Crystal record: PtNiAl2 (I4/mmm)

The starting structure is that of NiAl (Pm-3m), with 1/2 of the Ni replaced by Pt in one ordered arrangement.

Method
r2SCAN: meta-GGA DFT (our DFT code), gave the structure
PBEsol: plane-wave DFT (our DFT code), relaxed for itself
SevenNet-0: machine-learned potential, relaxed for itself

Computing times, on virtual CPUs of a shared Intel Xeon (Granite Rapids) server
Method | k-points | One run
r2SCAN (our DFT code) | 10×10×10 | 1.7 min on 2 CPUs
r2SCAN (VASP) | 10×10×10 | not given
PBEsol (our DFT code) | 10×10×10 | 60 s on 1 CPU
r2SCAN (our DFT code, second run) | 10×10×10 | 2.5 min on 1 CPU
SevenNet-0 | n/a | under 1 s on 1 CPU
One run is the wall time to compute the 8-atom cell from scratch, at fixed geometry with those k-points, plus any analysis of its bands, orbitals and charges, which differs between methods.

The properties listed below are for a state with no moment on Ni. The density of states is a broadened average over interpolated bands, and can be 20% or more from the value at the Fermi level itself.

Properties
Formation energy (eV/atom): r2SCAN gives −0.845, PBEsol gives −0.815, SevenNet-0 gives −0.827
Volume per atom (Å³): r2SCAN gives 13.22, PBEsol gives 13.17, SevenNet-0 gives 13.42
Bulk modulus (GPa): PBEsol gives 178, SevenNet-0 gives 160
Density of states at E_F (states/eV per atom): r2SCAN gives 0.40, PBEsol gives 0.41
Shear modulus (GPa): PBEsol gives 48, SevenNet-0 gives 22
Debye temperature from elasticity (K): PBEsol gives 317, SevenNet-0 gives 218
Highest phonon at Γ (cm⁻¹): PBEsol gives 352, SevenNet-0 gives 312

It has no band gap in r2SCAN. The force field EAM has no result, as it relaxes the parent to another structure.

Stability
At 0 K, PBEsol finds no imaginary vibration at the zone centre, though SevenNet-0 finds it unstable, with imaginary vibration in a supercell of 32 atoms (down to 31i cm⁻¹).

Structure
Tetragonal, I4/mmm (No. 139), with a = 4.142 Å, c = 12.332 Å
Al 4c (0, 1/2, 0), 4d (0, 1/2, 1/4)
Ni 4e (0, 0, 0.1152)
Pt 4e (0, 0, 0.3688)